Relaxed structures: CaHg2Sb2

Hydrostatic pressure was applied to CaHg2Sb2. The atoms and the lattice relaxed at each pressure.

CaHg2Sb2 (I4/mmm), unstable to distortion according to a learned potential, relaxed in PBEsol (Quantum ESPRESSO) (doubtful):
{"group": "I4/mmm", "cell": {"a": 4.18, "c": 15.983}, "sites": [["Ca", "2a", 0, 0, 0], ["Hg", "4d", 0, 0.5, 0.25], ["Sb", "4e", 0, 0, 0.4111]]}

CaHg2Sb2 (I4/mmm), at 2 GPa, relaxed in PBEsol (Quantum ESPRESSO) (doubtful):
{"group": "I4/mmm", "cell": {"a": 4.207, "c": 14.818}, "sites": [["Ca", "2a", 0, 0, 0], ["Hg", "4d", 0, 0.5, 0.25], ["Sb", "4e", 0, 0, 0.4019]]}

CaHg2Sb2 (I4/mmm), at 4 GPa, relaxed in PBEsol (Quantum ESPRESSO) (doubtful):
{"group": "I4/mmm", "cell": {"a": 4.161, "c": 14.669}, "sites": [["Ca", "2a", 0, 0, 0], ["Hg", "4d", 0, 0.5, 0.25], ["Sb", "4e", 0, 0, 0.4015]]}

CaHg2Sb2 (I4/mmm), at 8 GPa, relaxed in PBEsol (Quantum ESPRESSO) (doubtful):
{"group": "I4/mmm", "cell": {"a": 4.085, "c": 14.465}, "sites": [["Ca", "2a", 0, 0, 0], ["Hg", "4d", 0, 0.5, 0.25], ["Sb", "4e", 0, 0, 0.4014]]}
